Tetragonal Mn2CoGa from first principles

Mn2CoGa was modelled from Mn2CoAl (P4mm) by replacing Al by Ga.

Structure relaxed by r2SCAN in our DFT code. Also run on that structure: PBEsol+SOC (VASP). Relaxed separately: the hybrid HSE06 (our DFT code).

Computing times, on virtual CPUs of a shared AMD EPYC server
Method | k-points | One run
r2SCAN (our DFT code) | 13×13×6 | 96 s on 1 CPU
PBEsol+SOC (VASP) | 13×13×6 | not given
SCAN (GPAW) | 13×13×6 | not given
mTASK (VASP) | 13×13×6 | not given
HSE06 (our DFT code) | 11×11×5 | 44 s on 8 CPUs
PBEsol+DMFT (w2dynamics) | 18×18×10 | not given
One run is the wall time to compute the 4-atom cell from scratch, at fixed geometry with those k-points, plus any analysis of its bands, orbitals and charges, which differs between methods. DMFT's k-points and times are for primitive cells, which can have fewer atoms, and one run covers its bands and all the iterations of its loop.

r2SCAN tends to overstate a metal's moments. The formation energy's elemental references include antiferromagnetic fcc Mn. HSE06 tends to make a metal's bands too wide and its moments too large, so a GGA is often nearer to measurement. The density of states is a broadened average over interpolated bands, and can be 20% or more from the value at the Fermi level itself. Bulk Mn2CoGa was computed with parallel spins. At its relaxed geometry under PBEsol, the lower of two antiparallel starts ends within 15 meV per magnetic atom, so the true order is left open. That test may not hold for r2SCAN, which finds much larger moments.

Formation energy (eV/atom): r2SCAN gives −0.110
Spin moment per atom (μB): r2SCAN gives 1.97, HSE06 gives 2.52, PBEsol+SOC gives 1.71
Volume per atom (Å³): r2SCAN gives 12.91
Density of states at E_F (states/eV per atom): r2SCAN gives 0.56, HSE06 gives 0.26, PBEsol+SOC gives 0.88
Highest phonon at Γ (cm⁻¹): r2SCAN gives 282

It has no band gap in r2SCAN, and the states at the Fermi level are mainly Mn d and Co d. It has none in HSE06 either. The machine-learned potential MACE-MPA-0 disagrees on the volume per atom, giving 11.78 Å³. Local-orbital LDA in the program CP2K has no result, as it didn't converge within the allowed steps. Dynamical mean-field theory (PBEsol+DMFT in w2dynamics; U = 7.3 eV and J = 0.88 eV on Co d; U = 6 eV and J = 0.76 eV on Mn d) describes the paramagnet at 600 K. Such results depend on U and J. The paramagnet is a bad metal, in which d electrons of Mn scatter too strongly to form quasiparticles, so it has no mass enhancement. It has unscreened d moments of up to 3.4 μB.

A sample of this composition has been made, with a cell that fits F-43m (Li et al., 2012).

At 0 K, r2SCAN finds no imaginary vibration at the zone centre.

The crystal is tetragonal (P4mm). Its primitive cell in POSCAR format:
Mn2CoGa
1.0
2.9818 0 0
0 2.9818 0
0 0 5.8097
Ga Mn Co
1 2 1
Direct
0.5 0.5 0.7116
0 0 0.979
0.5 0.5 0.2518
0 0 0.4847